Relaxed structures: LaYO3

Biaxial strain was applied to LaYO3 in the (0001) plane. Positive strain is tensile. The atoms and the rest of the lattice relaxed, so that the only stress is the imposed one.

LaYO3 (P3m1), relaxed in r2SCAN (VASP):
{"group": "P3m1", "cell": {"a": 3.801, "c": 5.99}, "sites": [["La", "1c", "2/3", "1/3", 0.2326], ["O", "1a", 0, 0, 0.367], ["O", "1b", "1/3", "2/3", 0.9971], ["O", "1c", "2/3", "1/3", 0.6642], ["Y", "1a", 0, 0, 0.7391]]}

LaYO3 (P3m1), -0.75% biaxial strain in the (0001) plane, relaxed in r2SCAN (VASP):
{"group": "P3m1", "cell": {"a": 3.772, "c": 6.042}, "sites": [["La", "1c", "2/3", "1/3", 0.2329], ["O", "1a", 0, 0, 0.3683], ["O", "1b", "1/3", "2/3", 0.9965], ["O", "1c", "2/3", "1/3", 0.663], ["Y", "1a", 0, 0, 0.7393]]}

LaYO3 (P3m1), -0.75% biaxial strain in the (0001) plane, relaxed in PBEsol (VASP):
{"group": "P3m1", "cell": {"a": 3.751, "c": 5.964}, "sites": [["La", "1c", "2/3", "1/3", 0.2321], ["O", "1a", 0, 0, 0.368], ["O", "1b", "1/3", "2/3", 0.9974], ["O", "1c", "2/3", "1/3", 0.6628], ["Y", "1a", 0, 0, 0.7396]]}

LaYO3 (P3m1), -1.5% biaxial strain in the (0001) plane, relaxed in r2SCAN (VASP):
{"group": "P3m1", "cell": {"a": 3.744, "c": 6.094}, "sites": [["La", "1c", "2/3", "1/3", 0.2333], ["O", "1a", 0, 0, 0.3696], ["O", "1b", "1/3", "2/3", 0.9957], ["O", "1c", "2/3", "1/3", 0.6617], ["Y", "1a", 0, 0, 0.7397]]}

LaYO3 (P3m1), -1.5% biaxial strain in the (0001) plane, relaxed in PBEsol (VASP):
{"group": "P3m1", "cell": {"a": 3.723, "c": 6.016}, "sites": [["La", "1c", "2/3", "1/3", 0.2325], ["O", "1a", 0, 0, 0.3695], ["O", "1b", "1/3", "2/3", 0.9967], ["O", "1c", "2/3", "1/3", 0.6615], ["Y", "1a", 0, 0, 0.7399]]}

LaYO3 (P3m1), -2.25% biaxial strain in the (0001) plane, relaxed in r2SCAN (VASP):
{"group": "P3m1", "cell": {"a": 3.715, "c": 6.146}, "sites": [["La", "1c", "2/3", "1/3", 0.2336], ["O", "1a", 0, 0, 0.3708], ["O", "1b", "1/3", "2/3", 0.995], ["O", "1c", "2/3", "1/3", 0.6605], ["Y", "1a", 0, 0, 0.7402]]}

LaYO3 (P3m1), -2.25% biaxial strain in the (0001) plane, relaxed in PBEsol (VASP):
{"group": "P3m1", "cell": {"a": 3.694, "c": 6.068}, "sites": [["La", "1c", "2/3", "1/3", 0.2329], ["O", "1a", 0, 0, 0.3709], ["O", "1b", "1/3", "2/3", 0.9958], ["O", "1c", "2/3", "1/3", 0.6601], ["Y", "1a", 0, 0, 0.7403]]}

LaYO3 (P3m1), -2.25% biaxial strain in the (0001) plane, other dimensions held, relaxed in r2SCAN (VASP):
{"group": "P3m1", "cell": {"a": 3.715, "c": 5.991}, "sites": [["La", "1c", "2/3", "1/3", 0.2328], ["O", "1a", 0, 0, 0.3693], ["O", "1b", "1/3", "2/3", 0.9938], ["O", "1c", "2/3", "1/3", 0.6615], ["Y", "1a", 0, 0, 0.7425]]}

LaYO3 (P3m1), -2.25% biaxial strain in the (0001) plane, other dimensions held, relaxed in PBEsol (VASP):
{"group": "P3m1", "cell": {"a": 3.694, "c": 5.912}, "sites": [["La", "1c", "2/3", "1/3", 0.2319], ["O", "1a", 0, 0, 0.3691], ["O", "1b", "1/3", "2/3", 0.9946], ["O", "1c", "2/3", "1/3", 0.6615], ["Y", "1a", 0, 0, 0.7429]]}
